Monoclinic AuSn4P2 from first principles

The starting structure is a calculated one from the Alexandria database (agm005884023).

The geometry is from r2SCAN (our DFT code, 500 eV cutoff) under symmetry constraints. Values from PBEsol (our DFT code), the machine-learned potential SevenNet-0 and SG4 (VASP) follow a separate relaxation.

Computing times, on virtual CPUs of a shared AMD EPYC server
Method | k-points | One run
r2SCAN (our DFT code) | 10×6×10 | 2.6 min on 1 CPU
r2SCAN (VASP) | 10×6×10 | not given
PBEsol (our DFT code) | 10×6×10 | 93 s on 1 CPU
SG4 (VASP) | 10×6×10 | not given
r2SCAN+SOC (our DFT code) | 10×6×10 | 92 s on 4 CPUs
HSE06 (our DFT code) | 8×5×8 | 48 s on 8 CPUs
SevenNet-0 | n/a | under 1 s on 1 CPU
One run is the wall time to compute the 7-atom cell from scratch, at fixed geometry with those k-points, plus any analysis of its bands, orbitals and charges, which differs between methods.

The formation energy's elemental references include orthorhombic P. SG4 is a GGA for solids, built on the semiclassical atom's expansion to fourth order. The density of states is a broadened average over interpolated bands, and can be 20% or more from the value at the Fermi level itself.

The crystal is monoclinic, C2/m (No. 12), with a = 14.649 Å, b = 3.821 Å, c = 6.768 Å, β = 112.8°. Its sites are P 4i (0.3090, 0, 0.333); Sn 4i (0.0797, 0, 0.705), 4i (0.6459, 0, 0.243); Au 2a (0, 0, 0).

Formation energy (eV/atom): r2SCAN gives −0.005, PBEsol gives −0.059, SevenNet-0 gives −0.081, SG4 gives −0.077
Volume per atom (Å³): r2SCAN gives 24.94, PBEsol gives 24.19, SevenNet-0 gives 24.81, SG4 gives 23.73
Bulk modulus (GPa): SevenNet-0 gives 53
Density of states at E_F (states/eV per atom): r2SCAN gives 0.29, PBEsol gives 0.33, SG4 gives 0.34

It has no band gap in r2SCAN. It has none in HSE06 either.

At 0 K, SevenNet-0 finds no imaginary vibration in a supercell of 28 atoms.